Computed properties of CdBi2O6 (C2/m)

CdBi2O6 was modelled from CdV2O6 (C2/m) by replacing V by Bi.

How was it computed?
The geometry is from PBEsol (VASP, 520 eV cutoff) under symmetry constraints.

Computing times, on virtual CPUs of a shared server
Method | k-points | One run
PBEsol (VASP) | 9×9×5 | 2.4 min on 8 CPUs
r2SCAN (VASP) | 9×9×5 | 4.7 min on 16 CPUs
One run is the wall time to compute the 9-atom cell from scratch, at fixed geometry with those k-points, plus any analysis of its bands, orbitals and charges, which differs between methods.

The density of states is a broadened average over interpolated bands, and can be 20% or more from the value at the Fermi level itself. The orbitals' densities at the program's own Fermi level add up to more than the PBEsol density of states. Two such values in three are over 10% too low, and some by half.

Where are the atoms?
The crystal is monoclinic (C2/m). Its primitive cell in extended XYZ format, in Å:
9
Lattice="5.3593 -2.037 -0.2038 5.3593 2.037 -0.2038 -3.4005 0 6.2896" pbc="T T T"
O -2.266 0 4.345
O 9.584 0 1.537
O 0.721 0 5.646
O 6.597 0 0.236
O 1.634 0 2.554
O 5.684 0 3.328
Bi -0.208 0 3.873
Bi 7.526 0 2.009
Cd 0 0 0

What does the calculation predict?
Property | PBEsol
Formation energy (eV/atom) | −0.857
Volume per atom (Å³) | 14.94
Density of states at E_F (states/eV per atom) | 0.06

It has no band gap in PBEsol, and the states at the Fermi level are mainly O p. The machine-learned potential MACE-MPA-0 has no result, as it relaxes the parent to another structure.